Relaxed structures: FeSe

Biaxial strain was applied to a sheet of FeSe in its plane. Positive strain is tensile. Only the atoms relaxed in the strained cells.

A sheet of FeSe, -2% biaxial strain in its plane, relaxed in PBEsol (VASP) (doubtful):
4
Lattice="3.5462 0 0 0 3.5462 0 0 0 16.4724" pbc="T T F"
Se 0 1.773 6.813
Fe 0 0 8.236
Fe 1.773 1.773 8.236
Se 1.773 0 9.66

A sheet of FeSe, -1% biaxial strain in its plane, relaxed in PBEsol (VASP) (doubtful):
4
Lattice="3.5824 0 0 0 3.5824 0 0 0 16.4724" pbc="T T F"
Se 0 1.791 6.835
Fe 0 0 8.236
Fe 1.791 1.791 8.236
Se 1.791 0 9.638

A sheet of FeSe, +1% biaxial strain in its plane, relaxed in PBEsol (VASP) (doubtful):
4
Lattice="3.6548 0 0 0 3.6548 0 0 0 16.4724" pbc="T T F"
Se 0 1.827 6.874
Fe 0 0 8.236
Fe 1.827 1.827 8.236
Se 1.827 0 9.598

A sheet of FeSe, +2% biaxial strain in its plane, relaxed in PBEsol (VASP) (doubtful):
4
Lattice="3.6909 0 0 0 3.6909 0 0 0 16.4724" pbc="T T F"
Se 0 1.845 6.895
Fe 0 0 8.236
Fe 1.845 1.845 8.236
Se 1.845 0 9.578
